Crystal record: Sr2Fe3Au6 (R-3c)

The starting structure is that of Sr2Au6Zn3 (R-3c), with Zn replaced by Fe.

VASP relaxed the atoms and the lattice in PBE, with PBE PAW potentials (Fe_pv, Sr_sv, Au), a 520 eV cutoff, Gaussian smearing of 0.1 eV and 4×4×4 k-points along the computed cell's own vectors. The spins are collinear and spin–orbit coupling is left out, so no moment has an orbital part. An atom's moment is the part within a sphere round it, so the atoms' moments needn't add up to the cell's. In a test, such moments on V to Ni lay typically 0.2 to 0.4 μB from measured ordered moments. In a test, a search of spin orders like the one below ended with antiparallel spins for three in four known antiferromagnets, and with parallel ones for seven in eight ferromagnets.

Computing times, on virtual CPUs of a shared Intel Xeon server
Method | k-points | Work | Runs | Total CPU time
PBE (VASP) | 4×4×4 | 1 cell of 22 atoms, relaxed | 6 | 8.1 h
A total includes any relaxation, mostly from another method's geometry, and further runs for band edges, spin states, other properties or references, whose cells and meshes can differ.

The PBE formation energy is against the pure elements, each relaxed by the same method, and has no fitted corrections. In a test on known compounds, such values lay typically 0.05 eV per atom from measured enthalpies, and over 0.18 in one case of ten. It doesn't show whether the crystal is stable against other compounds.

The crystal is trigonal (R-3c). Its 22-atom cell in JSON:
{"lattice_angstrom": [[4.2297, 2.442, 7.2456], [-4.2297, 2.442, 7.2456], [0.0, -4.8841, 7.2456]], "species": ["Fe", "Fe", "Fe", "Fe", "Fe", "Fe", "Sr", "Sr", "Sr", "Sr", "Au", "Au", "Au", "Au", "Au", "Au", "Au", "Au", "Au", "Au", "Au", "Au"], "fractional": [[0.591, 0.75, 0.909], [0.909, 0.591, 0.75], [0.75, 0.909, 0.591], [0.409, 0.25, 0.091], [0.091, 0.409, 0.25], [0.25, 0.091, 0.409], [0.9084, 0.9084, 0.9084], [0.4084, 0.4084, 0.4084], [0.0916, 0.0916, 0.0916], [0.5916, 0.5916, 0.5916], [0.4789, 0.862, 0.1997], [0.1997, 0.4789, 0.862], [0.862, 0.1997, 0.4789], [0.6997, 0.362, 0.9789], [0.9789, 0.6997, 0.362], [0.362, 0.9789, 0.6997], [0.5211, 0.138, 0.8003], [0.8003, 0.5211, 0.138], [0.138, 0.8003, 0.5211], [0.3003, 0.638, 0.0211], [0.0211, 0.3003, 0.638], [0.638, 0.0211, 0.3003]]}

Spin moments in μB, in the same order of atoms:
PBE: 2.68 2.68 2.68 −2.68 −2.68 −2.68 0.00 0.00 0.00 0.00 0.00 0.00 0.00 0.00 0.00 0.00 0.00 0.00 0.00 0.00 0.00 0.00

Net spin moment of the 22-atom cell: PBE gives 0.00 μB
Formation energy: PBE gives −0.328 eV/atom
Volume: PBE gives 20.41 Å³ per atom

In PBE the state given has antiparallel spins that cancel, and no gap or one of under 0.1 eV. Its spins started with sizes of 3 μB on Fe. The crystal was first relaxed from a start with parallel spins, and two other patterns of signs were then tried at that geometry. The lower lay 25 meV per atom of Fe below the first state, so it was relaxed in its turn and is the one given. The first had parallel spins, with a net moment of 16.09 μB for this cell. An order that wasn't tried may lie lower. The relaxation kept the symmetry of the atoms and their starting spins. Any distortions of under 0.02 Å were then averaged out.